Relaxed structures: Sr2FeTaO6

The outermost plane of O on both faces of a (010) film of Sr2FeTaO6 was replaced by S or Se. The film has 40 atoms in its cell. They relaxed, at the in-plane lattice that an earlier step gave it.

A (010) film of Sr2FeTaO6, about 11 Å thick, spin-polarized, not the ground state, relaxed in PBEsol:
40
Lattice="5.607 0 0 -0.0026 7.8955 0 0 0 23.9709" pbc="T T F"
O 3.935 3.969 6.807
O 3.947 7.879 6.803
Sr 2.769 1.93 7.637
O 0.299 5.862 7.604
O 0.145 2.041 7.744
Sr 2.772 5.965 7.748
Fe 5.4 7.865 7.826
Ta 5.445 3.982 7.887
O 1.654 0.064 8.937
O 1.705 3.893 8.851
O 4.528 4.079 9.492
O 4.454 7.761 9.491
Fe 2.665 3.947 10.513
Ta 2.737 7.882 10.539
Sr 5.559 1.942 10.58
O 2.995 1.961 10.562
O 2.646 5.925 10.583
Sr 5.561 5.953 10.802
O 1.242 0.133 11.768
O 1.191 3.818 11.789
O 4.044 4.08 12.203
O 3.993 7.766 12.182
Sr 2.759 2.005 13.169
O 5.451 1.977 13.388
Ta 5.542 3.935 13.432
O 0.191 5.909 13.409
Sr 2.754 5.89 13.391
Fe 5.467 7.895 13.458
O 1.726 0.132 14.479
O 1.652 3.813 14.48
O 4.456 4.012 15.034
O 4.507 7.841 15.12
Ta 2.643 0.035 16.084
Fe 2.598 3.917 16.145
Sr 5.577 2.017 16.223
O 2.948 5.988 16.227
Sr 5.571 5.878 16.334
O 3.103 1.914 16.367
O 1.133 0.021 17.164
O 1.145 3.931 17.168

A (010) film of Sr2FeTaO6, about 11 Å thick, spin-polarized, not the ground state, relaxed in r2SCAN:
40
Lattice="5.607 0 0 -0.0026 7.8955 0 0 0 23.9709" pbc="T T F"
O 3.939 3.964 6.768
O 3.929 7.881 6.753
Sr 2.76 1.928 7.604
O 0.276 5.859 7.58
O 0.163 2.04 7.672
Sr 2.77 5.966 7.702
Fe 5.391 7.875 7.779
Ta 5.442 3.973 7.853
O 1.638 0.052 8.949
O 1.675 3.902 8.863
O 4.509 4.046 9.451
O 4.443 7.794 9.457
Fe 2.686 3.947 10.514
Ta 2.749 7.887 10.53
Sr 5.573 1.947 10.598
O 2.961 1.964 10.564
O 2.697 5.926 10.577
Sr 5.572 5.948 10.756
O 1.262 0.099 11.783
O 1.213 3.851 11.804
O 4.064 4.047 12.188
O 4.015 7.798 12.167
Sr 2.77 2.001 13.215
O 5.502 1.979 13.394
Ta 5.553 3.94 13.441
O 0.156 5.912 13.407
Sr 2.768 5.894 13.373
Fe 5.488 7.894 13.456
O 1.707 0.098 14.52
O 1.641 3.846 14.513
O 4.441 3.999 15.022
O 4.478 7.85 15.107
Ta 2.64 0.025 16.117
Fe 2.589 3.927 16.192
Sr 5.575 2.019 16.268
O 2.965 5.988 16.299
O 3.081 1.911 16.391
Sr 5.562 5.876 16.367
O 1.137 0.017 17.202
O 1.127 3.934 17.218

A (010) film of Sr2FeTaO6, about 11 Å thick, with S for the outermost O, spin-polarized, relaxed in PBEsol:
40
Lattice="5.607 0 0 -0.0026 7.8955 0 0 0 23.3728" pbc="T T F"
S 4.272 4.017 5.768
S 4.425 7.821 5.886
Sr 2.927 1.906 7.465
Sr 2.823 5.974 7.577
Fe 5.581 7.89 7.645
Ta 5.567 3.975 7.67
O 0.205 5.95 7.732
O 5.563 1.958 7.77
O 1.79 3.869 8.316
O 1.618 0.095 8.624
O 4.412 4.055 9.132
O 4.287 7.783 9.147
Fe 2.671 3.944 10.248
Sr 5.435 1.921 10.341
O 2.84 1.969 10.28
O 2.514 5.92 10.255
Ta 2.682 7.888 10.297
Sr 5.475 5.973 10.438
O 1.108 0.104 11.47
O 1.059 3.838 11.478
O 3.91 4.051 11.903
O 3.861 7.786 11.895
Sr 2.672 2.025 12.935
Sr 2.631 5.869 13.031
O 5.319 1.972 13.118
Ta 5.487 3.941 13.076
O 0.036 5.916 13.093
Fe 5.473 7.892 13.125
O 1.61 0.107 14.241
O 1.484 3.836 14.226
O 4.421 4.043 14.748
O 4.592 7.816 15.057
O 3.01 2.003 15.641
O 2.758 5.906 15.603
Ta 2.765 0.028 15.702
Fe 2.779 3.942 15.728
Sr 0.021 2.026 15.796
Sr 0.123 5.854 15.908
S 1.623 3.873 17.486
S 1.469 0.069 17.605

A (010) film of Sr2FeTaO6, about 11 Å thick, with S for the outermost O, spin-polarized, relaxed in r2SCAN:
40
Lattice="5.607 0 0 -0.0026 7.8955 0 0 0 23.3728" pbc="T T F"
S 4.178 3.986 5.772
S 4.211 7.86 5.78
Sr 2.775 1.915 7.374
Sr 2.777 5.972 7.49
Ta 5.527 3.963 7.641
Fe 5.467 7.881 7.554
O 0.109 2.019 7.707
O 0.257 5.883 7.68
O 1.757 3.893 8.481
O 1.648 0.06 8.661
O 4.401 4.028 9.109
O 4.339 7.817 9.128
Fe 2.657 3.943 10.232
Ta 2.7 0 10.264
Sr 5.488 1.931 10.322
O 2.878 1.969 10.303
O 2.649 5.925 10.288
Sr 5.506 5.962 10.398
O 1.183 0.079 11.493
O 1.144 3.868 11.48
O 3.985 4.026 11.88
O 3.946 7.816 11.893
Sr 2.704 2.014 12.974
O 5.454 1.977 13.085
Ta 5.502 3.948 13.109
O 0.073 5.917 13.069
Sr 2.683 5.879 13.051
Fe 5.459 7.89 13.141
O 1.536 3.869 14.245
O 1.598 0.08 14.264
O 4.45 4.008 14.712
O 4.56 7.841 14.892
Ta 2.725 0.016 15.731
O 3.062 1.936 15.692
O 2.912 5.966 15.666
Fe 2.665 3.933 15.819
Sr 5.582 2.024 15.883
Sr 5.577 5.863 15.998
S 1.376 0.038 17.601
S 1.409 3.912 17.593

A (010) film of Sr2FeTaO6, about 11 Å thick, with Se for the outermost O, spin-polarized, relaxed in PBEsol:
40
Lattice="5.607 0 0 -0.0026 7.8955 0 0 0 23.3728" pbc="T T F"
Se 4.327 4.033 5.58
Se 4.482 7.805 5.704
Sr 2.926 1.898 7.473
Sr 2.812 5.978 7.589
Ta 5.581 3.974 7.669
O 0.202 5.95 7.748
Fe 5.582 7.889 7.656
O 5.545 1.956 7.771
O 1.793 3.863 8.299
O 1.627 0.102 8.62
O 4.395 4.056 9.11
O 4.276 7.781 9.136
Fe 2.663 3.945 10.245
Sr 5.42 1.923 10.345
O 2.839 1.969 10.28
O 2.499 5.921 10.251
Ta 2.673 7.89 10.298
Sr 5.459 5.972 10.44
O 1.101 0.108 11.468
O 1.053 3.834 11.48
O 3.903 4.056 11.904
O 3.855 7.782 11.893
Sr 2.656 2.024 12.932
Sr 2.615 5.871 13.028
O 5.304 1.973 13.122
Ta 5.478 3.943 13.075
O 0.034 5.917 13.092
Fe 5.466 7.893 13.128
O 1.474 3.833 14.236
O 1.593 0.109 14.263
O 4.429 4.05 14.753
O 4.595 7.811 15.074
O 3.007 2.002 15.624
O 2.74 5.903 15.602
Ta 2.779 0.027 15.703
Fe 2.78 3.941 15.717
Sr 0.01 2.031 15.784
Sr 0.121 5.846 15.9
Se 1.679 3.857 17.669
Se 1.525 0.085 17.793

A (010) film of Sr2FeTaO6, about 11 Å thick, with Se for the outermost O, spin-polarized, relaxed in r2SCAN:
40
Lattice="5.607 0 0 -0.0026 7.8955 0 0 0 23.3728" pbc="T T F"
Se 4.465 4.046 5.553
Se 4.478 7.782 5.583
Sr 2.898 1.899 7.212
Sr 2.799 5.96 7.496
Fe 5.522 7.875 7.647
Ta 5.577 3.963 7.724
O 0.27 5.886 7.842
O 5.468 2.017 7.872
O 1.813 3.804 8.331
O 1.71 0.139 8.544
O 4.352 4.106 9.141
O 4.304 7.762 9.157
Ta 2.651 0.012 10.228
Fe 2.628 3.942 10.223
O 2.488 5.932 10.239
O 2.83 1.973 10.306
Sr 5.378 1.944 10.386
Sr 5.427 5.96 10.465
O 1.119 0.107 11.462
O 1.081 3.847 11.492
O 3.921 4.054 11.911
O 3.883 7.794 11.88
Sr 2.625 2.013 12.908
Sr 2.573 5.892 12.987
O 5.293 1.984 13.134
Ta 5.453 3.959 13.145
O 0.025 5.921 13.067
Fe 5.431 7.89 13.15
O 1.55 0.158 14.232
O 1.502 3.814 14.216
O 4.512 4.086 14.829
O 4.616 7.752 15.042
O 3.075 1.938 15.531
O 2.663 5.964 15.501
Ta 2.775 0.016 15.648
Fe 2.719 3.928 15.726
Sr 5.604 2.012 15.877
Sr 0.094 5.847 16.161
Se 1.662 0.098 17.819
Se 1.676 3.834 17.789
